Magnetic moments of MgHo2Co2 (Cmmm)

The starting structure is that of Ce2Cu2Cd (C2/m), with Ce replaced by Ho, Cu replaced by Co, and Cd replaced by Mg.

Method
VASP relaxed the atoms and the lattice in PBE, with PBE PAW potentials (Mg, Co, Ho_3), a 520 eV cutoff, Gaussian smearing of 0.1 eV and 5×5×4 k-points along the computed cell's own vectors. The spins are collinear and spin–orbit coupling is left out, so no moment has an orbital part. An atom's moment is the part within a sphere round it, so the atoms' moments needn't add up to the cell's. In a test, such moments on V to Ni lay typically 0.2 to 0.4 μB from measured ordered moments. In a test, a search of spin orders like the one below ended with antiparallel spins for three in four known antiferromagnets, and with parallel ones for seven in eight ferromagnets.

Computing times, on virtual CPUs of a shared Intel Xeon server
Method | k-points | Work | Runs | Total CPU time
PBE (VASP) | 5×5×4 | 1 cell of 10 atoms, relaxed | 8 | 6.5 h
A total includes any relaxation, mostly from another method's geometry, and further runs for band edges, spin states, other properties or references, whose cells and meshes can differ.

The 4f electrons of Ho are frozen in the core, as in Ho³⁺, so no computed moment includes theirs. By Hund's rules the free ion has 10 μB, from spin and orbit together, and a crystal's field can lower that. The PBE formation energy is against the pure elements, each relaxed by the same method, and has no fitted corrections. In a test on known compounds, such values lay typically 0.05 eV per atom from measured enthalpies, and over 0.18 in one case of ten. It doesn't show whether the crystal is stable against other compounds.

Structure
The crystal is orthorhombic, Cmmm (No. 65), with a = 3.849 Å, b = 13.872 Å, c = 3.910 Å. These and the sites are of the conventional cell, and the computed one has 10 atoms.

Element | Site | Position | Spin moment in PBE, without the 4f electrons of Ho (μB)
Mg | 2d | 0, 0, 1/2 | 0.00
Co | 4j | 0, 0.2090, 1/2 | 0.89
Ho | 4i | 0, 0.3591, 0 | −0.12

Results
Property | Method and value
Net spin moment of the 10-atom cell, without the 4f electrons of Ho | PBE gives 2.99 μB
Formation energy | PBE gives −0.196 eV/atom
Volume | PBE gives 20.88 Å³ per atom

In PBE the state given has parallel spins, and no gap or one of under 0.1 eV. Its spins started with sizes of 2.5 μB on Co. The crystal was first relaxed from a start with parallel spins, and two other patterns of signs were then tried at that geometry. The first state is the one given. The nearest other had antiparallel spins that cancel, and lay 10 meV per atom of Co above it. So small a difference leaves the true order open. The relaxation kept the symmetry of the atoms and their starting spins. Any distortions of under 0.02 Å were then averaged out. The crystal started in the space group C2/m and ended in Cmmm.